Relaxed structures: InGa4P3As2

In InGa4P3As2, every Ga atom was replaced by B or Al. Each began in the structure of InGa4P3As2, and the atoms and the lattice relaxed within its symmetry.

InGa4P3As2 (I-4m2), relaxed in mBEEF (VASP):
{"group": "I-4m2", "cell": {"a": 3.96, "c": 28.52}, "sites": [["As", "4f", 0, 0.5, 0.5586], ["Ga", "4e", 0, 0, 0.2033], ["Ga", "4e", 0, 0, 0.3911], ["In", "2a", 0, 0, 0], ["P", "2d", 0, 0.5, 0.75], ["P", "4f", 0, 0.5, 0.1561]]}

InGa4P3As2 (I-4m2), relaxed in r2SCAN+SOC (our DFT code):
{"group": "I-4m2", "cell": {"a": 3.966, "c": 28.269}, "sites": [["As", "4f", 0, 0.5, 0.5588], ["Ga", "4e", 0, 0, 0.203], ["Ga", "4e", 0, 0, 0.3912], ["In", "2a", 0, 0, 0], ["P", "2d", 0, 0.5, 0.75], ["P", "4f", 0, 0.5, 0.156]]}

InGa4P3As2 (I-4m2), relaxed in HSE06 (our DFT code):
{"group": "I-4m2", "cell": {"a": 3.976, "c": 28.307}, "sites": [["As", "4f", 0, 0.5, 0.5585], ["Ga", "4e", 0, 0, 0.203], ["Ga", "4e", 0, 0, 0.3913], ["In", "2a", 0, 0, 0], ["P", "2d", 0, 0.5, 0.75], ["P", "4f", 0, 0.5, 0.1558]]}

InGa4P3As2 (I-4m2), relaxed in LDA (CP2K):
{"group": "I-4m2", "cell": {"a": 3.932, "c": 28.007}, "sites": [["As", "4f", 0, 0.5, 0.5588], ["Ga", "4e", 0, 0, 0.2031], ["Ga", "4e", 0, 0, 0.391], ["In", "2a", 0, 0, 0], ["P", "2d", 0, 0.5, 0.75], ["P", "4f", 0, 0.5, 0.156]]}

InB4P3As2 (I-4m2), unstable to distortion according to a learned potential, relaxed in PBEsol (our DFT code):
{"group": "I-4m2", "cell": {"a": 3.182, "c": 30.285}, "sites": [["As", "4f", 0, 0.5, 0.5967], ["B", "4e", 0, 0, 0.2127], ["B", "4e", 0, 0, 0.3616], ["In", "2a", 0, 0, 0], ["P", "2d", 0, 0.5, 0.75], ["P", "4f", 0, 0.5, 0.1753]]}

InB4P3As2 (I-4m2), unstable to distortion according to a learned potential, relaxed in r2SCAN+SOC (our DFT code):
{"group": "I-4m2", "cell": {"a": 3.197, "c": 30.527}, "sites": [["As", "4f", 0, 0.5, 0.5977], ["B", "4e", 0, 0, 0.2129], ["B", "4e", 0, 0, 0.3611], ["In", "2a", 0, 0, 0], ["P", "2d", 0, 0.5, 0.75], ["P", "4f", 0, 0.5, 0.1756]]}

InB4P3As2 (I-4m2), unstable to distortion according to a learned potential, relaxed in HSE06 (our DFT code):
{"group": "I-4m2", "cell": {"a": 3.194, "c": 30.384}, "sites": [["As", "4f", 0, 0.5, 0.5976], ["B", "4e", 0, 0, 0.2128], ["B", "4e", 0, 0, 0.3612], ["In", "2a", 0, 0, 0], ["P", "2d", 0, 0.5, 0.75], ["P", "4f", 0, 0.5, 0.1756]]}

InAl4P3As2 (I-4m2), relaxed in PBEsol (our DFT code):
{"group": "I-4m2", "cell": {"a": 3.98, "c": 28.146}, "sites": [["Al", "4e", 0, 0, 0.203], ["Al", "4e", 0, 0, 0.3914], ["As", "4f", 0, 0.5, 0.5586], ["In", "2a", 0, 0, 0], ["P", "2d", 0, 0.5, 0.75], ["P", "4f", 0, 0.5, 0.1558]]}

InAl4P3As2 (I-4m2), relaxed in mBEEF (VASP):
{"group": "I-4m2", "cell": {"a": 3.975, "c": 28.211}, "sites": [["Al", "4e", 0, 0, 0.203], ["Al", "4e", 0, 0, 0.3914], ["As", "4f", 0, 0.5, 0.5588], ["In", "2a", 0, 0, 0], ["P", "2d", 0, 0.5, 0.75], ["P", "4f", 0, 0.5, 0.1558]]}

InAl4P3As2 (I-4m2), relaxed in r2SCAN+SOC (our DFT code):
{"group": "I-4m2", "cell": {"a": 3.984, "c": 28.237}, "sites": [["Al", "4e", 0, 0, 0.2029], ["Al", "4e", 0, 0, 0.3916], ["As", "4f", 0, 0.5, 0.5587], ["In", "2a", 0, 0, 0], ["P", "2d", 0, 0.5, 0.75], ["P", "4f", 0, 0.5, 0.1557]]}

InAl4P3As2 (I-4m2), relaxed in HSE06 (our DFT code):
{"group": "I-4m2", "cell": {"a": 3.985, "c": 28.219}, "sites": [["Al", "4e", 0, 0, 0.2029], ["Al", "4e", 0, 0, 0.3914], ["As", "4f", 0, 0.5, 0.5586], ["In", "2a", 0, 0, 0], ["P", "2d", 0, 0.5, 0.75], ["P", "4f", 0, 0.5, 0.1558]]}

InAl4P3As2 (I-4m2), relaxed in LDA (CP2K):
{"group": "I-4m2", "cell": {"a": 3.951, "c": 27.959}, "sites": [["Al", "4e", 0, 0, 0.203], ["Al", "4e", 0, 0, 0.3915], ["As", "4f", 0, 0.5, 0.5587], ["In", "2a", 0, 0, 0], ["P", "2d", 0, 0.5, 0.75], ["P", "4f", 0, 0.5, 0.1558]]}

InAl4P3As2 (I-4m2), held on the lattice of InGa4P3As2, relaxed in r2SCAN (our DFT code):
{"group": "I-4m2", "cell": {"a": 3.967, "c": 28.272}, "sites": [["Al", "4e", 0, 0, 0.2029], ["Al", "4e", 0, 0, 0.3916], ["As", "4f", 0, 0.5, 0.5587], ["In", "2a", 0, 0, 0], ["P", "2d", 0, 0.5, 0.75], ["P", "4f", 0, 0.5, 0.1557]]}

InAl4P3As2 (I-4m2), held on the lattice of InGa4P3As2, relaxed in PBEsol (our DFT code):
{"group": "I-4m2", "cell": {"a": 3.958, "c": 28.183}, "sites": [["Al", "4e", 0, 0, 0.2029], ["Al", "4e", 0, 0, 0.3915], ["As", "4f", 0, 0.5, 0.5586], ["In", "2a", 0, 0, 0], ["P", "2d", 0, 0.5, 0.75], ["P", "4f", 0, 0.5, 0.1558]]}

InAl4P3As2 (I-4m2), held on the lattice of InGa4P3As2, relaxed in r2SCAN+SOC (our DFT code):
{"group": "I-4m2", "cell": {"a": 3.966, "c": 28.268}, "sites": [["Al", "4e", 0, 0, 0.2029], ["Al", "4e", 0, 0, 0.3916], ["As", "4f", 0, 0.5, 0.5587], ["In", "2a", 0, 0, 0], ["P", "2d", 0, 0.5, 0.75], ["P", "4f", 0, 0.5, 0.1557]]}

InAl4P3As2 (I-4m2), held on the lattice of InGa4P3As2, relaxed in HSE06 (our DFT code):
{"group": "I-4m2", "cell": {"a": 3.976, "c": 28.308}, "sites": [["Al", "4e", 0, 0, 0.2029], ["Al", "4e", 0, 0, 0.3915], ["As", "4f", 0, 0.5, 0.5586], ["In", "2a", 0, 0, 0], ["P", "2d", 0, 0.5, 0.75], ["P", "4f", 0, 0.5, 0.1558]]}
